Relaxed structures: AlTe

Biaxial strain was applied to AlTe in the (0001) plane. Positive strain is tensile. The atoms and the rest of the lattice relaxed, so that the only stress is the imposed one.

AlTe (R-3m), relaxed in PBEsol+D3 (GPAW):
{"group": "R-3m", "cell": {"a": 4.058, "c": 25.185}, "sites": [["Al", "6c", 0, 0, 0.0502], ["Te", "6c", 0, 0, 0.2326]]}

AlTe (R-3m), -1.5% biaxial strain in the (0001) plane, relaxed in r2SCAN+D3(BJ) (VASP):
{"group": "R-3m", "cell": {"a": 4.03, "c": 26.145}, "sites": [["Al", "6c", 0, 0, 0.0486], ["Te", "6c", 0, 0, 0.2356]]}

AlTe (R-3m), -1.5% biaxial strain in the (0001) plane, relaxed in rev-vdW-DF2 (Quantum ESPRESSO):
{"group": "R-3m", "cell": {"a": 4.048, "c": 26.044}, "sites": [["Al", "6c", 0, 0, 0.049], ["Te", "6c", 0, 0, 0.234]]}

AlTe (R-3m), -1.5% biaxial strain in the (0001) plane, relaxed in PBEsol+D3 (GPAW):
{"group": "R-3m", "cell": {"a": 3.997, "c": 25.414}, "sites": [["Al", "6c", 0, 0, 0.0498], ["Te", "6c", 0, 0, 0.2322]]}

AlTe (R-3m), -1.5% biaxial strain in the (0001) plane, relaxed in r2SCAN+rVV10 (VASP):
{"group": "R-3m", "cell": {"a": 4.036, "c": 26.174}, "sites": [["Al", "6c", 0, 0, 0.0487], ["Te", "6c", 0, 0, 0.2353]]}

AlTe (R-3m), -0.75% biaxial strain in the (0001) plane, relaxed in r2SCAN+D3(BJ) (VASP):
{"group": "R-3m", "cell": {"a": 4.061, "c": 26.042}, "sites": [["Al", "6c", 0, 0, 0.0488], ["Te", "6c", 0, 0, 0.2358]]}

AlTe (R-3m), -0.75% biaxial strain in the (0001) plane, relaxed in rev-vdW-DF2 (Quantum ESPRESSO):
{"group": "R-3m", "cell": {"a": 4.079, "c": 25.935}, "sites": [["Al", "6c", 0, 0, 0.0492], ["Te", "6c", 0, 0, 0.2342]]}

AlTe (R-3m), -0.75% biaxial strain in the (0001) plane, relaxed in PBEsol+D3 (GPAW):
{"group": "R-3m", "cell": {"a": 4.028, "c": 25.301}, "sites": [["Al", "6c", 0, 0, 0.05], ["Te", "6c", 0, 0, 0.2324]]}

AlTe (R-3m), -0.75% biaxial strain in the (0001) plane, relaxed in r2SCAN+rVV10 (VASP):
{"group": "R-3m", "cell": {"a": 4.066, "c": 26.065}, "sites": [["Al", "6c", 0, 0, 0.0489], ["Te", "6c", 0, 0, 0.2356]]}

AlTe (R-3m), +0.75% biaxial strain in the (0001) plane, relaxed in r2SCAN+D3(BJ) (VASP) (doubtful: two programs disagree under rev-vdW-DF2):
{"group": "R-3m", "cell": {"a": 4.122, "c": 25.818}, "sites": [["Al", "6c", 0, 0, 0.0492], ["Te", "6c", 0, 0, 0.2362]]}

AlTe (R-3m), +0.75% biaxial strain in the (0001) plane, relaxed in rev-vdW-DF2 (Quantum ESPRESSO) (doubtful: two programs disagree under rev-vdW-DF2):
{"group": "R-3m", "cell": {"a": 4.14, "c": 25.664}, "sites": [["Al", "6c", 0, 0, 0.0497], ["Te", "6c", 0, 0, 0.2343]]}

AlTe (R-3m), +0.75% biaxial strain in the (0001) plane, relaxed in PBEsol+D3 (GPAW):
{"group": "R-3m", "cell": {"a": 4.088, "c": 25.065}, "sites": [["Al", "6c", 0, 0, 0.0504], ["Te", "6c", 0, 0, 0.2328]]}

AlTe (R-3m), +0.75% biaxial strain in the (0001) plane, relaxed in r2SCAN+rVV10 (VASP):
{"group": "R-3m", "cell": {"a": 4.128, "c": 25.829}, "sites": [["Al", "6c", 0, 0, 0.0493], ["Te", "6c", 0, 0, 0.2359]]}

AlTe (R-3m), +1.5% biaxial strain in the (0001) plane, relaxed in r2SCAN+D3(BJ) (VASP):
{"group": "R-3m", "cell": {"a": 4.153, "c": 25.702}, "sites": [["Al", "6c", 0, 0, 0.0494], ["Te", "6c", 0, 0, 0.2364]]}

AlTe (R-3m), +1.5% biaxial strain in the (0001) plane, relaxed in rev-vdW-DF2 (Quantum ESPRESSO):
{"group": "R-3m", "cell": {"a": 4.171, "c": 25.608}, "sites": [["Al", "6c", 0, 0, 0.0497], ["Te", "6c", 0, 0, 0.2347]]}

AlTe (R-3m), +1.5% biaxial strain in the (0001) plane, relaxed in PBEsol+D3 (GPAW):
{"group": "R-3m", "cell": {"a": 4.119, "c": 24.942}, "sites": [["Al", "6c", 0, 0, 0.0506], ["Te", "6c", 0, 0, 0.233]]}

AlTe (R-3m), +1.5% biaxial strain in the (0001) plane, relaxed in r2SCAN+rVV10 (VASP):
{"group": "R-3m", "cell": {"a": 4.159, "c": 25.713}, "sites": [["Al", "6c", 0, 0, 0.0495], ["Te", "6c", 0, 0, 0.2362]]}

AlTe (R-3m), +1.5% biaxial strain in the (0001) plane, other dimensions held, relaxed in r2SCAN+D3(BJ) (VASP):
{"group": "R-3m", "cell": {"a": 4.153, "c": 25.931}, "sites": [["Al", "6c", 0, 0, 0.049], ["Te", "6c", 0, 0, 0.2371]]}

AlTe (R-3m), +1.5% biaxial strain in the (0001) plane, other dimensions held, relaxed in rev-vdW-DF2 (Quantum ESPRESSO):
{"group": "R-3m", "cell": {"a": 4.171, "c": 25.826}, "sites": [["Al", "6c", 0, 0, 0.0494], ["Te", "6c", 0, 0, 0.2354]]}

AlTe (R-3m), +1.5% biaxial strain in the (0001) plane, other dimensions held, relaxed in PBEsol+D3 (GPAW):
{"group": "R-3m", "cell": {"a": 4.119, "c": 25.186}, "sites": [["Al", "6c", 0, 0, 0.0502], ["Te", "6c", 0, 0, 0.2337]]}

AlTe (R-3m), +1.5% biaxial strain in the (0001) plane, other dimensions held, relaxed in r2SCAN+rVV10 (VASP):
{"group": "R-3m", "cell": {"a": 4.159, "c": 25.944}, "sites": [["Al", "6c", 0, 0, 0.0491], ["Te", "6c", 0, 0, 0.2368]]}
